Relaxed structures: SnO2

Films of SnO2 with (100) faces were cut to different thicknesses. Each has the bulk's composition, and bare surfaces. The in-plane lattice was held at the bulk's, and all atoms relaxed.

The (100) surface of SnO2 (P42/mnm), 7.2 Å film, relaxed in PBE:
9
Lattice="4.8275 0 0 0 3.2381 0 0 0 19.6965" pbc="T T F"
O 3.085 0 6.364
Sn 2.474 1.619 7.418
O 1.326 0 8.261
O 3.825 1.619 8.966
Sn 0 0 9.848
O 1.002 1.619 10.73
O 3.501 0 11.436
Sn 2.354 1.619 12.278
O 1.743 0 13.332

The (100) surface of SnO2 (P42/mnm), 9.7 Å film, relaxed in PBE:
12
Lattice="4.8275 0 0 0 3.2381 0 0 0 22.1108" pbc="T T F"
O 3.142 0 6.357
Sn 2.54 1.619 7.416
O 1.403 0 8.27
O 3.903 1.619 8.952
Sn 0.065 0 9.849
O 1.016 1.619 10.763
O 3.43 0 11.348
Sn 2.479 1.619 12.262
O 1.489 0 13.159
O 3.816 1.619 13.84
Sn 0.126 0 14.695
O 0.729 1.619 15.754

The (100) surface of SnO2 (P42/mnm), 12.1 Å film, relaxed in PBE:
15
Lattice="4.8275 0 0 0 3.2381 0 0 0 24.5251" pbc="T T F"
O 3.075 0 6.355
Sn 2.475 1.619 7.415
O 1.341 0 8.273
O 3.842 1.619 8.948
Sn 0 0 9.849
O 0.947 1.619 10.768
O 3.358 0 11.34
Sn 2.414 1.619 12.263
O 1.47 0 13.186
O 3.881 1.619 13.758
Sn 0 0 14.676
O 0.985 1.619 15.577
O 3.487 0 16.252
Sn 2.352 1.619 17.11
O 1.752 0 18.17

The (100) surface of SnO2 (P42/mnm), 14.5 Å film, relaxed in PBE:
18
Lattice="4.8275 0 0 0 3.2381 0 0 0 26.9394" pbc="T T F"
O 3.118 0 6.354
Sn 2.518 1.619 7.415
O 1.385 0 8.274
O 3.886 1.619 8.947
Sn 0.043 0 9.849
O 0.988 1.619 10.769
O 3.398 0 11.337
Sn 2.457 1.619 12.262
O 1.516 0 13.189
O 3.93 1.619 13.75
Sn 0.043 0 14.677
O 0.985 1.619 15.603
O 3.402 0 16.17
Sn 2.457 1.619 17.091
O 1.473 0 17.993
O 3.799 1.619 18.665
Sn 0.105 0 19.524
O 0.704 1.619 20.585
